Relaxed structures: PtS2

Biaxial strain was applied to PtS2 in the (10-10) plane. Positive strain is tensile. The atoms and the rest of the lattice relaxed, so that the only stress is the imposed one.

PtS2 (P-3m1), relaxed in rVV10 (Quantum ESPRESSO) (doubtful: two programs disagree under rVV10):
{"group": "P-3m1", "cell": {"a": 3.624, "c": 5.0}, "sites": [["Pt", "1a", 0, 0, 0], ["S", "2d", "1/3", "2/3", 0.2481]]}

PtS2 (P-3m1), +1% biaxial strain in the (10-10) plane, relaxed in HSE06+D3 (VASP):
{"group": "C2/m", "cell": {"a": 6.097, "b": 3.57, "c": 5.172, "beta": 90.51}, "sites": [["Pt", "2a", 0, 0, 0], ["S", "4i", 0.167, 0.5, 0.2326]]}

PtS2 (P-3m1), +1% biaxial strain in the (10-10) plane, relaxed in rVV10 (Quantum ESPRESSO):
{"group": "C2/m", "cell": {"a": 6.244, "b": 3.66, "c": 5.05, "beta": 90.49}, "sites": [["Pt", "2a", 0, 0, 0], ["S", "4i", 0.167, 0.5, 0.2453]]}

PtS2 (P-3m1), +1% biaxial strain in the (10-10) plane, relaxed in r2SCAN+D3(BJ) (our DFT code):
{"group": "C2/m", "cell": {"a": 6.122, "b": 3.587, "c": 5.14, "beta": 90.52}, "sites": [["Pt", "2a", 0, 0, 0], ["S", "4i", 0.167, 0.5, 0.2373]]}

PtS2 (P-3m1), +1% biaxial strain in the (10-10) plane, relaxed in LDA (our DFT code):
{"group": "C2/m", "cell": {"a": 6.138, "b": 3.598, "c": 4.577, "beta": 90.45}, "sites": [["Pt", "2a", 0, 0, 0], ["S", "4i", 0.1667, 0.5, 0.2588]]}

PtS2 (P-3m1), +2% biaxial strain in the (10-10) plane, relaxed in HSE06+D3 (VASP):
{"group": "C2/m", "cell": {"a": 6.071, "b": 3.605, "c": 5.223, "beta": 91.0}, "sites": [["Pt", "2a", 0, 0, 0], ["S", "4i", 0.1672, 0.5, 0.2296]]}

PtS2 (P-3m1), +2% biaxial strain in the (10-10) plane, relaxed in rVV10 (Quantum ESPRESSO):
{"group": "C2/m", "cell": {"a": 6.213, "b": 3.696, "c": 5.1, "beta": 90.98}, "sites": [["Pt", "2a", 0, 0, 0], ["S", "4i", 0.1673, 0.5, 0.2425]]}

PtS2 (P-3m1), +2% biaxial strain in the (10-10) plane, relaxed in r2SCAN+D3(BJ) (our DFT code):
{"group": "C2/m", "cell": {"a": 6.094, "b": 3.623, "c": 5.19, "beta": 91.05}, "sites": [["Pt", "2a", 0, 0, 0], ["S", "4i", 0.1674, 0.5, 0.2344]]}

PtS2 (P-3m1), +2% biaxial strain in the (10-10) plane, relaxed in LDA (our DFT code):
{"group": "C2/m", "cell": {"a": 6.106, "b": 3.633, "c": 4.622, "beta": 90.91}, "sites": [["Pt", "2a", 0, 0, 0], ["S", "4i", 0.1668, 0.5, 0.2558]]}

PtS2 (P-3m1), +3% biaxial strain in the (10-10) plane, relaxed in HSE06+D3 (VASP):
{"group": "C2/m", "cell": {"a": 6.047, "b": 3.64, "c": 5.274, "beta": 91.51}, "sites": [["Pt", "2a", 0, 0, 0], ["S", "4i", 0.1676, 0.5, 0.2267]]}

PtS2 (P-3m1), +3% biaxial strain in the (10-10) plane, relaxed in rVV10 (Quantum ESPRESSO):
{"group": "C2/m", "cell": {"a": 6.183, "b": 3.733, "c": 5.15, "beta": 91.47}, "sites": [["Pt", "2a", 0, 0, 0], ["S", "4i", 0.1677, 0.5, 0.2398]]}

PtS2 (P-3m1), +3% biaxial strain in the (10-10) plane, relaxed in r2SCAN+D3(BJ) (our DFT code):
{"group": "C2/m", "cell": {"a": 6.068, "b": 3.658, "c": 5.241, "beta": 91.58}, "sites": [["Pt", "2a", 0, 0, 0], ["S", "4i", 0.1679, 0.5, 0.2316]]}

PtS2 (P-3m1), +3% biaxial strain in the (10-10) plane, relaxed in LDA (our DFT code):
{"group": "C2/m", "cell": {"a": 6.077, "b": 3.669, "c": 4.667, "beta": 91.39}, "sites": [["Pt", "2a", 0, 0, 0], ["S", "4i", 0.167, 0.5, 0.2525]]}

PtS2 (P-3m1), +3% biaxial strain in the (10-10) plane, other dimensions held, relaxed in HSE06+D3 (VASP):
{"group": "C2/m", "cell": {"a": 6.122, "b": 3.64, "c": 5.275, "beta": 90.0}, "sites": [["Pt", "2a", 0, 0, 0], ["S", "4i", 0.1639, 0.5, 0.2244]]}

PtS2 (P-3m1), +3% biaxial strain in the (10-10) plane, other dimensions held, relaxed in rVV10 (Quantum ESPRESSO):
{"group": "C2/m", "cell": {"a": 6.277, "b": 3.733, "c": 5.151, "beta": 90.0}, "sites": [["Pt", "2a", 0, 0, 0], ["S", "4i", 0.1645, 0.5, 0.2372]]}

PtS2 (P-3m1), +3% biaxial strain in the (10-10) plane, other dimensions held, relaxed in r2SCAN+D3(BJ) (our DFT code):
{"group": "C2/m", "cell": {"a": 6.152, "b": 3.658, "c": 5.242, "beta": 90.0}, "sites": [["Pt", "2a", 0, 0, 0], ["S", "4i", 0.1642, 0.5, 0.2291]]}

PtS2 (P-3m1), +3% biaxial strain in the (10-10) plane, other dimensions held, relaxed in LDA (our DFT code):
{"group": "C2/m", "cell": {"a": 6.169, "b": 3.669, "c": 4.668, "beta": 90.0}, "sites": [["Pt", "2a", 0, 0, 0], ["S", "4i", 0.1645, 0.5, 0.2494]]}
